Relaxed structures: Al2TiO5

The amount of Ni in Al2TiO5 was varied, by putting it in place of one Al atom in cells of 48, 32 and 16 atoms. In each cell the atoms and the lattice relaxed.

Ni substituting for Al in Al2TiO5 (Cmcm), 8.33% Ni, spin-polarized, relaxed in r2SCAN (doubtful: the run may have ended in a false, metastable or unconverged electronic or spin state):
48
Lattice="5.3944 4.6921 0.0021 -5.3944 4.6921 0.0021 0 0.0042 9.6903" pbc="T T T"
Al 0.01 1.319 0.544
Ni 1.798 5.948 0.517
Al -1.808 6.011 0.546
O 1.798 1.738 0.643
O -1.785 1.827 0.649
O -0.013 6.519 0.651
O 1.798 4.197 1.108
O -1.796 4.288 1.144
O -0.002 8.98 1.146
O -0.003 2.207 2.429
Ti 1.798 2.931 2.449
Ti -1.805 2.977 2.437
O -1.795 6.899 2.431
Ti 0.007 7.67 2.439
O 1.798 6.955 2.537
O -1.78 4.279 3.724
O 1.798 4.273 3.696
O -0.018 8.971 3.726
O -1.788 1.767 4.22
O 1.798 1.752 4.199
O -0.011 6.459 4.222
Al -0.003 1.316 4.316
Al -1.795 6.008 4.318
Al 1.798 6.022 4.297
Al -1.79 3.371 5.393
Al 1.798 3.392 5.383
Al -0.008 8.063 5.395
O 0.014 2.933 5.495
O -1.812 7.625 5.497
O 1.798 7.631 5.502
O 0.005 0.414 5.986
O -1.803 5.106 5.988
O 1.798 5.123 5.96
O -1.787 2.476 7.248
Ti -0.004 1.722 7.266
O 1.798 2.465 7.283
Ti -1.794 6.414 7.268
Ti 1.798 6.444 7.254
O -0.011 7.168 7.251
O 1.798 5.072 8.491
O -0.027 0.426 8.565
O -1.771 5.118 8.567
O -0.001 2.93 9.043
O -1.798 7.622 9.045
O 1.798 7.679 8.961
Al 1.798 3.344 9.121
Al -1.797 3.389 9.158
Al -0.001 8.081 9.16

Ni substituting for Al in Al2TiO5 (Cmcm), 8.33% Ni, spin-polarized, relaxed in PBEsol (doubtful):
48
Lattice="5.4208 4.6697 0.0099 -5.4208 4.6697 0.0099 0 0.0204 9.6638" pbc="T T T"
Al 0.02 1.3 0.544
Ni 1.807 6.021 0.504
O -1.778 1.753 0.635
Al -1.827 5.97 0.554
O -0.029 6.423 0.645
O 1.807 1.763 0.654
O -1.813 4.246 1.146
O 1.807 4.271 1.123
O 0.006 8.915 1.156
O 0.001 2.209 2.42
Ti -1.813 2.948 2.435
Ti 1.807 2.971 2.422
O -1.808 6.879 2.429
Ti 0.006 7.618 2.445
O 1.807 6.948 2.547
O -1.789 4.266 3.707
O 1.807 4.276 3.691
O -0.018 8.936 3.717
O -1.795 1.765 4.21
O 1.807 1.771 4.188
O -0.012 6.435 4.22
Al 0.001 1.329 4.29
Al -1.808 5.998 4.3
Al 1.807 6.017 4.288
Al -1.803 3.364 5.381
Al 1.807 3.368 5.373
Al -0.004 8.034 5.391
O 0.004 2.933 5.491
O -1.811 7.603 5.501
O 1.807 7.607 5.495
O 1.807 5.105 5.946
O 0.005 0.428 5.971
O -1.812 5.098 5.981
Ti 0.004 1.735 7.249
Ti 1.807 6.396 7.236
O -1.808 2.475 7.268
O 1.807 2.47 7.25
Ti -1.811 6.405 7.259
O 0.001 7.145 7.278
O 1.807 5.059 8.445
O 0.029 0.419 8.529
O -1.836 5.089 8.539
O 0.009 2.929 9.024
O -1.816 7.599 9.034
Al -1.786 3.357 9.138
Al 1.807 3.37 9.129
O 1.807 7.592 9.077
Al -0.02 8.026 9.148

Ni substituting for Al in Al2TiO5 (Cmcm), 8.33% Ni, spin-polarized, relaxed in r2SCAN+rVV10 (doubtful: the run may have ended in a false, metastable or unconverged electronic or spin state):
48
Lattice="5.3884 4.6816 0.0015 -5.3884 4.6816 0.0015 0 0.003 9.664" pbc="T T T"
Al 0.01 1.314 0.543
Ni 1.796 5.936 0.519
Al -1.806 5.996 0.545
O 1.796 1.73 0.641
O -1.781 1.818 0.644
O -0.015 6.499 0.646
O 1.796 4.188 1.108
O -1.793 4.276 1.14
O -0.003 8.957 1.142
O -0.003 2.195 2.423
Ti 1.796 2.918 2.443
Ti -1.803 2.964 2.428
O -1.793 6.877 2.425
Ti 0.007 7.645 2.43
O 1.796 6.931 2.524
O -1.779 4.267 3.711
O 1.796 4.261 3.686
O -0.017 8.949 3.713
O 1.796 1.744 4.19
O -1.787 1.759 4.209
O -0.009 6.44 4.21
Al -0.003 1.312 4.301
Al -1.793 5.993 4.303
Al 1.796 6.005 4.284
Al -1.789 3.364 5.379
Al 1.796 3.384 5.373
Al -0.007 8.046 5.38
O 0.012 2.929 5.478
O -1.808 7.611 5.48
O 1.796 7.617 5.486
O 1.796 5.113 5.947
O 0.004 0.415 5.97
O -1.801 5.096 5.971
Ti -0.004 1.724 7.246
O -1.786 2.477 7.233
Ti -1.793 6.405 7.247
Ti 1.796 6.435 7.235
O -0.011 7.159 7.234
O 1.796 2.466 7.259
O -0.027 0.426 8.54
O -1.769 5.107 8.541
O 1.796 5.062 8.468
O 1.796 7.665 8.939
O 0.001 2.926 9.019
O -1.798 7.608 9.021
Al 1.796 3.339 9.097
Al -1.794 3.381 9.128
Al -0.002 8.062 9.13

Ni substituting for Al in Al2TiO5 (Cmcm), 12.5% Ni, spin-polarized, relaxed in r2SCAN (doubtful: the run may have ended in a false, metastable or unconverged electronic or spin state):
32
Lattice="-1.8002 4.699 0.0026 5.3995 4.6986 0.0024 -3.5995 -0.005 -9.6984" pbc="T T T"
Ni -3.597 1.253 -9.174
Al -1.806 6.019 -9.154
O -1.786 1.833 -9.05
O -0.017 6.489 -9.05
O -1.829 4.294 -8.555
O 0.037 8.906 -8.578
Ti -1.808 2.976 -7.259
O -1.803 6.91 -7.262
O 1.803 6.942 -7.154
Ti 0.007 7.638 -7.232
O -1.783 4.279 -5.978
O 1.783 4.278 -5.983
O -1.788 1.762 -5.477
O -0.012 6.458 -5.471
Al -1.804 6.01 -5.377
Al 1.805 6.023 -5.387
Al -1.8 3.379 -4.302
Al 1.801 3.377 -4.299
O -0.001 2.937 -4.183
O 1.801 7.632 -4.204
O -1.803 5.116 -3.719
O 1.804 5.114 -3.714
Ti 0.004 1.741 -2.436
O -1.811 2.465 -2.429
O 1.811 2.473 -2.443
Ti 1.795 6.42 -2.431
O -1.806 5.075 -1.193
O 1.801 5.127 -1.124
O 0.004 2.971 -0.733
O 1.796 7.639 -0.646
Al 3.603 8.049 -0.563
Al 1.796 3.395 -0.534

Ni substituting for Al in Al2TiO5 (Cmcm), 12.5% Ni, spin-polarized, relaxed in PBEsol (doubtful):
32
Lattice="-1.8105 4.666 0.0157 5.4274 4.6644 0.0143 -3.617 -0.0308 -9.6715" pbc="T T T"
Ni -3.62 1.321 -9.174
Al -1.808 5.916 -9.113
O -1.786 1.712 -9.03
O -0.021 6.403 -9.016
O -1.795 4.199 -8.527
O -0.01 8.904 -8.522
Ti -1.816 2.907 -7.233
O -1.807 6.827 -7.234
Ti 0.002 7.615 -7.214
O 1.803 6.932 -7.112
O -1.782 4.228 -5.969
O 1.781 4.257 -5.959
O -1.8 1.728 -5.457
Al -1.806 5.964 -5.38
Al 1.802 5.993 -5.36
O -0.011 6.421 -5.441
Al -1.804 3.331 -4.291
Al 1.804 3.344 -4.282
O -0.001 2.907 -4.171
O 1.809 7.578 -4.157
O -1.808 5.068 -3.711
O 1.806 5.076 -3.683
Ti 0.001 1.694 -2.441
O -1.805 2.436 -2.396
O 1.806 2.451 -2.396
Ti 1.808 6.377 -2.401
O -1.79 5.022 -1.208
O 1.796 5.058 -1.125
O 0.001 2.9 -0.596
O 1.808 7.565 -0.621
Al 1.826 3.326 -0.526
Al 3.602 7.999 -0.505

Ni substituting for Al in Al2TiO5 (Cmcm), 12.5% Ni, spin-polarized, relaxed in r2SCAN+rVV10 (doubtful: the run may have ended in a false, metastable or unconverged electronic or spin state):
32
Lattice="-1.798 4.6889 0.0018 5.3927 4.6883 0.0014 -3.5949 -0.0032 -9.6731" pbc="T T T"
Ni -3.592 1.253 -9.146
Al -1.804 6.006 -9.128
O -1.784 1.826 -9.03
O -0.017 6.474 -9.028
O 0.038 8.888 -8.554
O -1.827 4.285 -8.533
Ti -1.806 2.965 -7.242
O -1.801 6.89 -7.245
Ti 0.007 7.617 -7.215
O 1.8 6.921 -7.14
O -1.781 4.269 -5.964
O 1.78 4.268 -5.969
O -1.786 1.755 -5.463
O -0.012 6.441 -5.457
Al -1.802 5.997 -5.366
Al 1.802 6.008 -5.374
Al -1.798 3.373 -4.29
Al 1.798 3.371 -4.287
O -0.001 2.934 -4.175
O 1.798 7.62 -4.195
O -1.801 5.107 -3.709
O 1.802 5.105 -3.704
Ti 0.004 1.743 -2.429
O -1.808 2.466 -2.424
O 1.809 2.475 -2.435
Ti 1.793 6.413 -2.425
O -1.805 5.066 -1.192
O 1.799 5.118 -1.123
O 0.004 2.97 -0.729
O 1.794 7.627 -0.644
Al 3.599 8.034 -0.564
Al 1.794 3.388 -0.537

Ni substituting for Al in Al2TiO5 (Cmcm), 12.5% Ni, spin-polarized, relaxed in HSE06 (doubtful):
32
Lattice="-1.8004 4.6562 0.0205 5.3989 4.6554 0.0198 -3.5986 -0.0415 -9.698" pbc="T T T"
Ni -3.601 1.31 -9.202
Al -1.799 5.891 -9.149
O -1.774 1.701 -9.041
O -0.025 6.38 -9.024
O -1.783 4.184 -8.553
O -0.015 8.873 -8.539
Ti -1.802 2.917 -7.244
O -1.796 6.834 -7.229
Ti 0 7.609 -7.217
O 1.794 6.93 -7.127
O -1.774 4.221 -5.978
O 1.775 4.248 -5.967
O -1.793 1.73 -5.475
O -0.009 6.411 -5.453
Al -1.796 5.951 -5.383
Al 1.793 5.978 -5.365
Al -1.793 3.323 -4.307
Al 1.792 3.338 -4.296
O -0.001 2.892 -4.177
O 1.8 7.555 -4.153
O -1.797 5.052 -3.728
O 1.795 5.061 -3.694
Ti 0.001 1.658 -2.449
O -1.792 2.4 -2.402
O 1.792 2.421 -2.399
Ti 1.799 6.345 -2.405
O -1.78 4.999 -1.207
O 1.785 5.042 -1.121
O 0.001 2.879 -0.585
O 1.799 7.54 -0.628
Al 1.82 3.32 -0.517
Al 3.58 7.985 -0.489

Ni substituting for Al in Al2TiO5 (Cmcm), 25% Ni, spin-polarized, relaxed in r2SCAN:
16
Lattice="3.6147 0 0 1.8074 4.656 0.0356 0 0.0733 9.765" pbc="T T T"
Ni 3.615 1.316 0.493
O 1.807 1.745 0.66
O 1.807 4.226 1.146
Ti 1.807 2.994 2.505
O 3.615 2.296 2.581
O 1.807 4.305 3.765
Al 3.615 1.381 4.335
O 1.807 1.802 4.291
Al 1.807 3.392 5.447
O 3.615 2.972 5.573
O 3.615 0.464 5.996
Ti 3.615 1.734 7.302
O 1.807 2.48 7.363
O 3.615 0.398 8.529
O 3.615 2.948 9.161
Al 1.807 3.378 9.258

Ni substituting for Al in Al2TiO5 (Cmcm), 25% Ni, spin-polarized, relaxed in PBEsol:
16
Lattice="3.6213 0 0 1.8106 4.6598 0.03 0 0.062 9.722" pbc="T T T"
Ni 3.621 1.313 0.49
O 1.811 1.749 0.656
O 1.811 4.231 1.142
Ti 1.811 2.981 2.483
O 3.621 2.288 2.559
O 1.811 4.298 3.74
Al 3.621 1.373 4.311
O 1.811 1.795 4.266
Al 1.811 3.386 5.421
O 3.621 2.966 5.548
O 3.621 0.459 5.983
Ti 3.621 1.746 7.272
O 1.811 2.485 7.327
O 3.621 0.398 8.495
O 3.621 2.938 9.111
Al 1.811 3.368 9.211

Ni substituting for Al in Al2TiO5 (Cmcm), 25% Ni, spin-polarized, relaxed in r2SCAN+rVV10:
16
Lattice="3.6106 0 0 1.8053 4.6444 0.0329 0 0.0677 9.7349" pbc="T T T"
Ni 3.611 1.314 0.496
O 1.805 1.738 0.656
O 1.805 4.216 1.142
Ti 1.805 2.976 2.493
O 3.611 2.279 2.565
O 1.805 4.289 3.75
Al 3.611 1.372 4.32
O 1.805 1.79 4.276
Al 1.805 3.381 5.429
O 3.611 2.965 5.552
O 3.611 0.461 5.979
Ti 3.611 1.733 7.281
O 1.805 2.478 7.34
O 3.611 0.396 8.504
O 3.611 2.942 9.134
Al 1.805 3.367 9.225

Ni substituting for Al in Al2TiO5 (Cmcm), 25% Ni, spin-polarized, relaxed in HSE06:
16
Lattice="3.6079 0 0 1.804 4.6476 0.0436 0 0.0899 9.7608" pbc="T T T"
Ni 3.608 1.314 0.484
O 1.804 1.74 0.666
O 1.804 4.228 1.152
Ti 1.804 3.01 2.514
O 3.608 2.327 2.591
O 1.804 4.312 3.767
Al 3.608 1.395 4.336
O 1.804 1.819 4.284
Al 1.804 3.398 5.445
O 3.608 2.972 5.582
O 3.608 0.474 5.99
Ti 3.608 1.726 7.298
O 1.804 2.463 7.367
O 3.608 0.402 8.52
O 3.608 2.938 9.171
Al 1.804 3.383 9.268
